Computed properties of BaSrCa2Zn (P4/mmm)

This crystal was derived from BaSrCa2Cu (P4/mmm) by replacing Cu by Zn.

Method
r2SCAN: meta-GGA DFT (our DFT code), gave the structure
PBEsol: plane-wave DFT (our DFT code), relaxed for itself

Computing times, on virtual CPUs of a shared AMD EPYC server
Method | k-points | One run
r2SCAN (our DFT code) | 7×7×6 | 48 s on 1 CPU
PBEsol (our DFT code) | 7×7×6 | 32 s on 1 CPU
rMS-RPBEl (VASP) | 7×7×6 | not given
r2SCAN+SOC (our DFT code) | 7×7×6 | 79 s on 1 CPU
HSE06 (our DFT code) | 6×6×5 | 64 s on 4 CPUs
HSE12 (our DFT code) | 6×6×5 | 53 s on 4 CPUs
One run is the wall time to compute the 5-atom cell from scratch, at fixed geometry with those k-points, plus any analysis of its bands, orbitals and charges, which differs between methods.

The plasma energy is the unscreened one, from the bands' slopes on the Fermi surface, which was sampled on a fine grid of its own, and not on the k-mesh. It is not the plasmon's energy, which is shifted by transitions between bands. Among metals that have been measured, Drude fits to optical data mostly come within 10% of such values for simple and noble metals. They are up to about 40% lower for transition metals and their compounds, and lower still for strongly correlated ones. The mean over directions is a root mean square. The resistivity is only the part that phonons cause in a perfect, ordered crystal, by the Boltzmann equation with harmonic phonons and no thermal expansion. In tests, half of 74 compounds measured 1.1 to 2 times r2SCAN's value, or 1.2 to 2.1 times PBEsol's, in part from their defects. A quarter measured more, carbides often several times as much, and a few about a third less than was computed. With a mean free path under about 3 nm a real metal's resistivity begins to saturate. That is left out, and may be why PBEsol puts titanium's and vanadium's about 25% high. Vanadium's is 60% high in r2SCAN, which makes its coupling too strong. The mean over directions is the inverse of the mean conductivity, and is near a polycrystal's value.

Properties
Formation energy (eV/atom): r2SCAN gives −0.032, PBEsol gives −0.006
Volume per atom (Å³): r2SCAN gives 45.04, PBEsol gives 42.57
Resistivity from phonons at 300 K (mean over directions), in μΩ cm: r2SCAN gives 86.1, PBEsol gives 93.5
Drude plasma energy (mean over directions), in eV: r2SCAN gives 2.56, PBEsol gives 2.55

It has no band gap in r2SCAN. It has none in HSE06 or HSE12 either.

Stability
At 0 K, r2SCAN finds no imaginary vibration in a supercell of 40 atoms, though the machine-learned potential PET-OMat-S finds a vibration that is very soft or unstable.

Structure
data_BaSrCa2Zn
_symmetry_space_group_name_H-M 'P4/mmm'
_symmetry_Int_Tables_number 123
_cell_length_a 6
_cell_length_b 6
_cell_length_c 6.254
_cell_angle_alpha 90
_cell_angle_beta 90
_cell_angle_gamma 90
loop_
_atom_site_label
_atom_site_fract_x
_atom_site_fract_y
_atom_site_fract_z
Ca1 0 0.5 0.5
Zn1 0.5 0.5 0.5
Sr1 0.5 0.5 0
Ba1 0 0 0